Relaxed structures: Mn3Pt

Biaxial strain was applied to Mn3Pt in the (001) plane. Positive strain is tensile. The atoms and the rest of the lattice relaxed, so that the only stress is the imposed one.

Mn3Pt (P-4m2), -0.75% biaxial strain in the (001) plane, spin-polarized, relaxed in PBEsol (VASP):
{"group": "P-4m2", "cell": {"a": 3.633, "c": 3.784}, "sites": [["Mn", "1b", 0.5, 0.5, 0], ["Mn", "2g", 0, 0.5, 0.4804], ["Pt", "1a", 0, 0, 0]]}

Mn3Pt (P-4m2), -1.5% biaxial strain in the (001) plane, spin-polarized, relaxed in PBEsol (VASP):
{"group": "P-4m2", "cell": {"a": 3.605, "c": 3.806}, "sites": [["Mn", "1b", 0.5, 0.5, 0], ["Mn", "2g", 0, 0.5, 0.4801], ["Pt", "1a", 0, 0, 0]]}

Mn3Pt (P-4m2), -2.25% biaxial strain in the (001) plane, spin-polarized, relaxed in PBEsol (VASP):
{"group": "P-4m2", "cell": {"a": 3.578, "c": 3.832}, "sites": [["Mn", "1b", 0.5, 0.5, 0], ["Mn", "2g", 0, 0.5, 0.4795], ["Pt", "1a", 0, 0, 0]]}

Mn3Pt (P-4m2), -2.25% biaxial strain in the (001) plane, other dimensions held, spin-polarized, relaxed in PBEsol (VASP):
{"group": "P-4m2", "cell": {"a": 3.578, "c": 3.761}, "sites": [["Mn", "1b", 0.5, 0.5, 0], ["Mn", "2g", 0, 0.5, 0.4826], ["Pt", "1a", 0, 0, 0]]}
